Relaxed structures from a DFT study of interstitial F in BAs (F-43m)

They can include metastable forms, forms that only their symmetry keeps from distorting, and reference structures, such as a clean host or a free molecule. Many lattices were held, and may come from another functional.

A supercell with the defect (32 As, 32 B and 1 F atoms, charge +1), relaxed in r2SCAN:
65
Lattice="0 9.573 0 -9.573 0 0 0 0 9.573" pbc="T T T"
B -2.36 2.41 0.026
B -4.785 4.827 0.011
B 0.001 4.797 0.001
B -4.656 0.078 0.125
B -7.173 2.478 0.056
As -8.36 1.185 1.177
As -1.175 3.606 1.21
As -8.375 5.995 1.195
As -3.589 6.01 1.203
As -5.987 8.419 1.179
As -1.198 8.381 1.196
As -3.486 1.232 1.306
As -5.957 3.653 1.255
B -7.18 0.007 2.391
B -9.561 2.382 2.386
B -4.766 2.416 2.432
B -7.195 4.798 2.405
B -2.394 4.796 2.395
B -4.801 7.2 2.378
B -0.01 7.18 2.382
B -2.348 9.564 2.443
As -5.985 1.204 3.589
As -1.177 1.191 3.608
As -8.377 3.579 3.589
As -3.579 3.609 3.616
As -5.988 5.971 3.561
As -1.203 5.986 3.588
As -8.388 8.371 3.569
As -3.598 8.38 3.59
B -7.214 7.115 4.714
B -7.174 2.387 4.792
B -2.394 2.386 4.796
B -4.792 4.802 4.791
B -0.017 4.764 4.773
B -2.414 7.177 4.778
B -4.812 9.57 4.781
B -0.008 9.558 4.782
As -6.022 8.278 5.866
As -8.401 1.193 5.967
As -3.598 1.185 5.988
As -5.993 3.608 5.983
As -1.2 3.58 5.989
As -8.405 5.954 5.958
As -3.602 5.996 5.992
As -1.226 8.366 5.97
B -7.434 9.27 6.955
B -0.105 7.086 7.141
B -2.396 0.006 7.18
B -9.571 2.388 7.194
B -4.743 2.457 7.158
B -7.189 4.797 7.174
B -2.403 4.785 7.169
B -4.816 7.201 7.177
F -6.531 0.124 8.027
As -8.539 8.237 8.331
As -1.201 1.202 8.378
As -8.372 3.607 8.374
As -3.553 3.636 8.412
As -5.995 5.997 8.371
As -1.245 5.951 8.379
As -3.604 8.418 8.379
As -5.627 1.587 8.715
B -7.199 7.195 9.545
B -0.008 9.563 9.544
B -2.41 7.197 9.567

A supercell with the defect (108 As, 108 B and 1 F atoms, charge +1), relaxed in r2SCAN:
217
Lattice="0 14.3596 0 -14.3596 0 0 0 0 14.3596" pbc="T T T"
B -4.785 0.002 0.005
B -7.136 2.42 0.028
B -2.394 2.393 0.003
B -9.545 4.83 0.019
B -4.77 4.801 0.007
B -0.003 4.785 0.002
B -11.966 7.184 0.004
B -7.169 7.197 0.004
B -2.391 7.186 0.001
B -9.576 9.577 0
B -4.79 9.583 0
B -9.489 0.049 0.118
B -11.997 2.456 0.068
As -13.166 1.188 1.21
As -3.588 1.197 1.203
As -5.952 3.61 1.22
As -1.198 3.588 1.199
As -13.165 5.986 1.197
As -8.359 6.013 1.218
As -3.58 5.992 1.204
As -10.77 8.381 1.2
As -5.979 8.388 1.202
As -1.195 8.379 1.197
As -13.161 10.776 1.195
As -8.383 10.776 1.196
As -3.59 10.771 1.197
As -10.772 13.185 1.205
As -5.982 13.164 1.199
As -1.197 13.161 1.195
As -8.284 1.23 1.293
As -10.729 3.649 1.259
B -11.966 0.005 2.407
B -2.393 -0.001 2.393
B -9.547 2.409 2.44
B -4.77 2.398 2.41
B -0.004 2.393 2.397
B -11.978 4.812 2.422
B -7.169 4.798 2.407
B -2.388 4.789 2.399
B -9.57 7.194 2.404
B -4.783 7.186 2.397
B -0.002 7.18 2.393
B -11.967 9.576 2.392
B -7.181 9.581 2.394
B -2.394 9.573 2.391
B -9.572 11.974 2.393
B -4.788 11.964 2.391
B 0 11.968 2.391
B -7.131 14.353 2.443
As -10.766 1.2 3.604
As -5.958 1.203 3.62
As -1.2 1.194 3.594
As -13.165 3.587 3.598
As -8.359 3.607 3.622
As -3.58 3.594 3.602
As -10.762 5.991 3.601
As -5.976 5.991 3.601
As -1.195 5.983 3.594
As -13.164 8.374 3.586
As -8.374 8.385 3.596
As -3.589 8.378 3.593
As -10.771 10.772 3.589
As -5.984 10.771 3.591
As -1.2 10.767 3.585
As -13.168 13.161 3.594
As -8.372 13.163 3.6
As -3.594 13.161 3.588
B -9.57 -0.001 4.794
B -11.967 2.394 4.794
B -7.17 2.395 4.806
B -2.391 2.392 4.795
B -9.571 4.794 4.804
B -4.784 4.788 4.795
B -0.002 4.784 4.79
B -11.971 7.172 4.782
B -7.18 7.184 4.793
B -2.395 7.177 4.787
B -9.574 9.575 4.787
B -4.789 9.572 4.787
B -0.007 9.565 4.777
B -11.97 11.963 4.785
B -7.179 11.964 4.79
B -2.402 11.961 4.778
B -4.778 14.356 4.799
B -0.006 14.357 4.787
As -13.168 1.192 5.984
As -8.376 1.196 5.992
As -3.596 1.195 5.989
As -10.77 3.589 5.992
As -5.98 3.592 5.998
As -1.195 3.587 5.989
As -13.164 5.975 5.985
As -8.374 5.986 5.995
As -3.589 5.982 5.989
As -10.77 8.355 5.967
As -5.984 8.377 5.988
As -1.2 8.37 5.981
As -13.171 10.755 5.968
As -8.375 10.767 5.983
As -3.596 10.766 5.982
As -10.773 13.157 5.982
As -5.986 13.161 5.988
As -1.212 13.155 5.971
B -11.978 9.53 7.14
B -9.576 2.389 7.187
B -4.791 2.391 7.192
B 0 2.387 7.184
B -11.966 4.782 7.186
B -7.181 4.785 7.19
B -2.394 4.781 7.183
B -9.574 7.176 7.185
B -4.789 7.177 7.182
B -0.007 7.167 7.176
B -7.182 9.572 7.182
B -2.402 9.565 7.175
B -0.023 11.948 7.153
B -9.579 11.957 7.174
B -4.794 11.962 7.18
B -11.976 14.349 7.174
B -7.184 14.357 7.185
B -2.411 14.351 7.168
As -10.777 10.702 8.313
As -13.19 13.134 8.337
As -10.779 1.185 8.375
As -5.994 1.194 8.389
As -1.224 1.187 8.352
As -13.16 3.584 8.387
As -8.382 3.585 8.386
As -3.591 3.587 8.381
As -10.771 5.977 8.384
As -5.984 5.981 8.382
As -1.2 5.974 8.378
As -13.171 8.358 8.367
As -8.375 8.372 8.378
As -3.596 8.371 8.377
As -5.989 10.768 8.379
As -1.21 10.758 8.369
As -8.382 13.16 8.38
As -3.602 13.158 8.374
B -12.016 11.843 9.453
B -0.054 14.33 9.52
B -11.962 2.372 9.586
B -7.199 2.389 9.591
B -2.396 2.386 9.573
B -9.572 4.782 9.586
B -4.787 4.783 9.574
B 0.001 4.781 9.578
B -11.97 7.174 9.573
B -7.178 7.181 9.573
B -2.401 7.169 9.571
B -0.022 9.545 9.559
B -9.579 9.564 9.566
B -4.793 9.57 9.572
B -7.186 11.967 9.577
B -2.412 11.953 9.564
B -9.61 14.339 9.575
B -4.794 14.358 9.577
As -10.827 12.986 10.598
As -13.238 1.169 10.7
As -13.188 10.728 10.746
As -8.401 1.192 10.807
As -3.595 1.194 10.771
As -10.77 3.591 10.801
As -5.981 3.591 10.775
As -1.198 3.584 10.772
As -13.167 5.983 10.773
As -8.371 5.99 10.774
As -3.593 5.979 10.772
As -10.773 8.371 10.768
As -5.985 8.378 10.772
As -1.211 8.362 10.767
As -8.382 10.769 10.77
As -3.602 10.764 10.769
As -1.222 13.146 10.757
As -5.991 13.164 10.774
B -12.193 14.073 11.674
B -0.044 11.919 11.943
B -9.611 11.963 11.948
B -7.182 0.009 11.977
B -4.784 2.396 11.971
B -0.005 2.373 11.967
B -9.475 2.517 12.029
B -11.964 4.796 11.975
B -7.126 4.839 11.964
B -2.393 4.784 11.968
B -9.57 7.185 11.969
B -4.775 7.193 11.967
B -0.005 7.177 11.967
B -11.975 9.563 11.959
B -7.183 9.576 11.966
B -2.407 9.562 11.962
B -4.794 11.967 11.967
B -2.401 14.353 11.963
F -11.041 0.393 12.268
As -13.222 13.102 13.143
As -5.977 1.203 13.172
As -1.206 1.191 13.162
As -13.164 3.597 13.157
As -3.588 3.592 13.168
As -8.277 3.69 13.199
As -10.765 5.994 13.17
As -5.954 6.013 13.172
As -1.2 5.983 13.164
As -13.168 8.373 13.163
As -8.376 8.382 13.166
As -3.592 8.381 13.164
As -1.219 10.747 13.157
As -10.779 10.763 13.157
As -5.994 10.779 13.163
As -8.403 13.195 13.158
As -3.595 13.161 13.164
As -10.433 1.588 13.562
B -0.003 0 14.345
B -11.961 11.973 14.344
B 0 9.575 14.356
B -7.201 11.981 14.356
B -2.395 11.964 14.355

A supercell with the defect (32 As, 32 B and 1 F atoms, charge +1), relaxed in HSE06 with r2SCAN's correction to the forces for the k-mesh:
65
Lattice="0 9.5368 0 -9.5368 0 0 0 0 9.5368" pbc="T T T"
B -2.337 2.383 0.008
B -4.742 4.794 0.023
B -2.362 7.146 0
B -7.069 2.504 0.132
B -4.693 9.51 0.05
As -8.299 1.182 1.181
As -3.526 1.216 1.237
As -1.161 3.571 1.201
As -8.337 5.95 1.192
As -3.554 5.974 1.208
As -5.967 8.342 1.19
As -1.175 8.343 1.187
As -5.923 3.677 1.304
B -9.511 2.367 2.371
B -4.747 2.402 2.42
B -7.156 4.811 2.435
B -2.368 4.761 2.387
B -9.533 7.136 2.369
B -4.77 7.152 2.385
B -7.141 9.529 2.386
B -2.38 9.515 2.382
As -1.217 1.184 3.535
As -5.951 1.183 3.578
As -8.336 3.562 3.581
As -3.557 3.579 3.603
As -1.185 5.947 3.576
As -5.963 5.972 3.603
As -8.35 8.323 3.554
As -3.581 8.337 3.578
B -0.084 9.488 4.671
B -4.766 0.002 4.77
B -7.153 2.349 4.768
B -2.367 2.375 4.772
B -9.531 4.746 4.761
B -4.774 4.756 4.782
B -7.161 7.144 4.769
B -2.399 7.128 4.757
As -8.475 1.139 5.813
As -5.957 8.322 5.945
As -1.215 8.308 5.94
As -3.554 1.175 5.965
As -5.966 3.551 5.979
As -1.177 3.562 5.969
As -8.346 5.926 5.952
As -3.585 5.948 5.966
B -7.447 9.3 6.914
B -9.515 2.349 7.14
B -4.683 2.426 7.15
B -2.372 4.765 7.141
B -0.064 7.061 7.12
B -2.366 9.522 7.148
B -7.139 4.759 7.156
B -4.768 7.15 7.163
F -7.053 0.803 7.857
As -1.173 1.173 8.339
As -8.298 3.549 8.348
As -5.949 5.948 8.349
As -1.205 5.915 8.347
As -8.445 8.201 8.311
As -3.552 8.332 8.341
As -3.514 3.615 8.378
As -5.568 1.519 8.696
B -9.51 4.744 9.527
B -7.147 7.138 9.517
B -9.509 9.519 9.511

A supercell with the defect (32 As, 32 B and 1 F atoms, charge +1), relaxed in PBEsol with r2SCAN's correction to the forces for the k-mesh:
65
Lattice="0 9.5552 0 -9.5552 0 0 0 0 9.5552" pbc="T T T"
B -2.355 2.409 0.025
B -7.189 2.458 0.048
B -4.773 4.819 0.006
B 0 4.794 0
B -4.651 0.078 0.133
As -8.358 1.18 1.189
As -5.94 3.63 1.241
As -1.172 3.6 1.211
As -8.356 5.983 1.19
As -3.582 5.998 1.202
As -5.975 8.401 1.182
As -1.199 8.362 1.193
As -3.474 1.228 1.309
B -7.168 0.006 2.39
B -9.547 2.379 2.39
B -4.754 2.406 2.426
B -7.183 4.776 2.387
B -2.39 4.787 2.391
B -4.789 7.186 2.374
B -0.011 7.164 2.374
B -2.338 9.543 2.442
As -5.972 5.941 3.54
As -5.975 1.198 3.584
As -1.174 1.187 3.612
As -8.361 3.569 3.586
As -3.572 3.598 3.611
As -1.201 5.972 3.583
As -8.376 8.351 3.561
As -3.59 8.362 3.587
B -7.21 7.075 4.679
B -7.155 2.385 4.783
B -2.395 2.376 4.791
B -4.779 4.791 4.781
B -0.018 4.753 4.764
B -2.403 7.165 4.771
B -9.554 9.54 4.781
B -4.806 9.548 4.772
As -6.014 8.224 5.818
As -8.391 5.94 5.95
As -8.372 1.193 5.964
As -3.602 1.18 5.988
As -5.98 3.602 5.976
As -1.2 3.568 5.978
As -3.59 5.982 5.982
As -1.22 8.353 5.965
B -7.395 9.246 6.929
B -0.088 7.09 7.131
B -2.392 0.007 7.169
B -9.552 2.383 7.179
B -4.729 2.467 7.158
B -7.175 4.789 7.161
B -2.386 4.782 7.153
B -4.806 7.184 7.154
F -6.36 0.068 7.887
As -8.502 8.245 8.327
As -1.201 1.199 8.365
As -8.367 3.602 8.357
As -3.537 3.637 8.397
As -1.236 5.95 8.364
As -5.984 5.985 8.354
As -3.605 8.402 8.363
As -5.628 1.595 8.719
B -7.177 7.187 9.529
B -2.408 7.187 9.544
B -0.009 9.551 9.533
